Crystal record: Mg2Nb2CrO8 (C2/c)

The starting structure is Materials Project mp-1046839.

Method
VASP relaxed the atoms and the lattice in PBE+U, with PBE PAW potentials (O, Mg, Cr_pv, Nb_pv), a 520 eV cutoff, Gaussian smearing of 0.05 eV, U = 3.7 eV on Cr d and 4×4×5 k-points along the computed cell's own vectors. r2SCAN was run once at that geometry, with no U, from the same starting spins. Its potential for Cr has the 3p shell in the core. The spins are collinear and spin–orbit coupling is left out, so no moment has an orbital part. An atom's moment is the part within a sphere round it, so the atoms' moments needn't add up to the cell's. In a test, such moments on V to Ni lay typically 0.2 to 0.4 μB from measured ordered moments. In a test, a search of spin orders like the one below ended with antiparallel spins for three in four known antiferromagnets, and with parallel ones for seven in eight ferromagnets.

Computing times, on virtual CPUs of a shared server
Method | k-points | Work | Runs | Total CPU time
PBE+U (VASP) | 4×4×5 | 1 cell of 26 atoms, relaxed | 5 | 3.7 h
r2SCAN (VASP) | 4×4×5 | 1 cell of 26 atoms, fixed geometry | 1 | 87 min
A total includes any relaxation, mostly from another method's geometry, and further runs for band edges, spin states, other properties or references, whose cells and meshes can differ.

The PBE+U formation energy is against the pure elements, each relaxed by the same method but with no U on Cr. It includes the fitted corrections of Wang et al. (2021) that the Materials Project uses: −0.687 eV for each O and −1.999 eV for each Cr. In a test on known compounds, such values lay typically 0.05 eV per atom from measured enthalpies, and over 0.18 in one case of ten. It doesn't show whether the crystal is stable against other compounds.

Structure
The crystal is monoclinic (C2/c). Its 26-atom cell in extended XYZ format, in Å:
26
Lattice="9.7215 -3.0367 0.0322 9.7215 3.0367 0.0322 -0.077 0 5.1991" pbc="T T T"
O 8.17 -2.367 4.857
O 11.072 -2.367 3.01
O 11.11 2.367 0.411
O 8.209 2.367 2.258
O 8.498 -0.808 2.219
O 10.821 -0.808 0.449
O 10.782 0.808 3.049
O 8.46 0.808 4.819
O 15.685 0.637 2.895
O 3.557 0.637 4.972
O 5.903 0.879 3.236
O 13.339 0.879 4.631
O 13.378 -0.879 2.031
O 5.941 -0.879 0.637
O 15.723 -0.637 0.295
O 3.596 -0.637 2.373
Mg 14.117 0.854 1.333
Mg 5.202 0.854 1.336
Mg 5.164 -0.854 3.935
Mg 14.078 -0.854 3.932
Cr 9.659 0.932 1.334
Cr 9.621 -0.932 3.934
Nb 7.365 -2.025 1.385
Nb 11.954 -2.025 1.283
Nb 11.916 2.025 3.883
Nb 7.326 2.025 3.985

Spin moments in μB, in the same order of atoms:
PBE+U: 0.01 0.01 −0.01 −0.01 0.00 0.00 0.00 0.00 0.00 0.00 0.00 0.00 0.00 0.00 0.00 0.00 0.00 0.00 0.00 0.00 3.67 −3.67 0.01 0.01 −0.01 −0.01
r2SCAN: 0.01 0.01 −0.01 −0.01 0.00 0.00 0.00 0.00 0.00 0.00 0.00 0.00 0.00 0.00 0.00 0.00 0.00 0.00 0.00 0.00 3.61 −3.61 0.02 0.02 −0.02 −0.02

Results
Net spin moment of the 26-atom cell: PBE+U gives 0.00 μB, r2SCAN gives 0.00 μB
Formation energy: PBE+U gives −2.914 eV/atom
Volume: PBE+U gives 11.81 Å³ per atom

In PBE+U the state given has antiparallel spins that cancel, and a gap at the computed k-points. Its spins started with sizes of 4 μB on Cr. The crystal was first relaxed from a start with parallel spins, and one other pattern of signs was then tried at that geometry. That lay 16 meV per atom of Cr below the first state, so it was relaxed in its turn and is the one given. The first had parallel spins, with a net moment of 8.00 μB for this cell. An order that wasn't tried may lie lower. The relaxation kept the symmetry of the atoms and their starting spins. Any distortions of under 0.02 Å were then averaged out. The crystal started in the space group Cc and ended in C2/c. That change may belong to this one state at 0 K, and need not be seen in a sample.